Tetragonal IrPtCoAl3 from first principles

IrPtCoAl3 was modelled from IrPtNiAl3 (P4mm; itself made from NiAl by substitution) by replacing Ni by Co.

GPAW relaxed the cell in PBEsol, with GPAW's PBE PAW data sets, plane waves to 650 eV, Gaussian smearing of 0.1 eV. That geometry also served for MS2 (VASP). A copy was also relaxed with the machine-learned potential MACE-MPA-0 and PBE (VASP).

Computing times, on virtual CPUs of a shared server
Method | k-points | One run
PBEsol (GPAW) | 12×12×4 | 2.2 min on 2 CPUs
PBE (VASP) | 12×12×4 | not given
MS2 (VASP) | 12×12×4 | not given
MACE-MPA-0 | n/a | under 1 s on 1 CPU
One run is the wall time to compute the 6-atom cell from scratch, at fixed geometry with those k-points, plus any analysis of its bands, orbitals and charges, which differs between methods.

The density of states is a broadened average over interpolated bands, and can be 20% or more from the value at the Fermi level itself. The properties listed below are for a state with no moment on Co. A review of the runs doubts the density of states, as the average over energy may be far from the value at the Fermi level itself, and can even change the other way.

data_IrPtCoAl3
_symmetry_space_group_name_H-M 'P4mm'
_symmetry_Int_Tables_number 99
_cell_length_a 2.866
_cell_length_b 2.866
_cell_length_c 9.565
_cell_angle_alpha 90
_cell_angle_beta 90
_cell_angle_gamma 90
loop_
_atom_site_label
_atom_site_fract_x
_atom_site_fract_y
_atom_site_fract_z
Al1 0.5 0.5 0.8565
Al2 0.5 0.5 0.4896
Al3 0.5 0.5 0.1539
Co1 0 0 0.0036
Ir1 0 0 0.3217
Pt1 0 0 0.6746

At 0 K, MACE-MPA-0 finds no imaginary vibration in a supercell of 24 atoms.

Property | Method and value
Formation energy (eV/atom) | PBEsol gives −0.801, MACE-MPA-0 gives −0.822, PBE gives −0.813
Volume per atom (Å³) | PBEsol gives 13.09, MACE-MPA-0 gives 13.28, PBE gives 13.41
Bulk modulus (GPa) | MACE-MPA-0 gives 216
Density of states at E_F (states/eV per atom) | PBEsol gives 0.37, MS2 gives 0.30, PBE gives 0.39

It has no band gap in PBEsol, and the states at the Fermi level are mainly Co d and Pt d.